Relaxed structures: PdPtTe2

A uniaxial stress strained PdPtTe2 along [001]. Positive strain is tensile. Indices refer to the conventional cell of the ordered crystal (Pmmm). On the tetragonal axes of the simpler crystal in which Pd and Pt aren't told apart, [001] is of the type <001>. The atoms and the rest of the lattice relaxed, so that the only stress is the imposed one.

PdPtTe2 (Pmmm), relaxed in PBEsol (Quantum ESPRESSO) (doubtful):
{"group": "Pmmm", "cell": {"a": 3.964, "b": 3.972, "c": 6.772}, "sites": [["Pd", "1g", 0, 0.5, 0.5], ["Pt", "1b", 0.5, 0, 0], ["Te", "2q", 0, 0, 0.2492]]}

PdPtTe2 (Pmmm), -1.5% uniaxial strain along [001], relaxed in PBEsol (Quantum ESPRESSO) (doubtful):
{"group": "Pmmm", "cell": {"a": 3.992, "b": 4.017, "c": 6.67}, "sites": [["Pd", "1g", 0, 0.5, 0.5], ["Pt", "1b", 0.5, 0, 0], ["Te", "2q", 0, 0, 0.2501]]}

PdPtTe2 (Pmmm), +1.5% uniaxial strain along [001], relaxed in PBEsol (Quantum ESPRESSO) (doubtful):
{"group": "Pmmm", "cell": {"a": 3.924, "b": 3.94, "c": 6.873}, "sites": [["Pd", "1d", 0.5, 0, 0.5], ["Pt", "1e", 0, 0.5, 0], ["Te", "2q", 0, 0, 0.2481]]}

PdPtTe2 (Pmmm), +3% uniaxial strain along [001], relaxed in PBEsol (Quantum ESPRESSO) (doubtful):
{"group": "Pmmm", "cell": {"a": 3.868, "b": 3.917, "c": 6.975}, "sites": [["Pd", "1d", 0.5, 0, 0.5], ["Pt", "1e", 0, 0.5, 0], ["Te", "2q", 0, 0, 0.2467]]}

PdPtTe2 (Pmmm), +3% uniaxial strain along [001], other dimensions held, relaxed in PBEsol (Quantum ESPRESSO) (doubtful):
{"group": "Pmmm", "cell": {"a": 3.965, "b": 3.972, "c": 6.975}, "sites": [["Pd", "1g", 0, 0.5, 0.5], ["Pt", "1b", 0.5, 0, 0], ["Te", "2q", 0, 0, 0.2478]]}
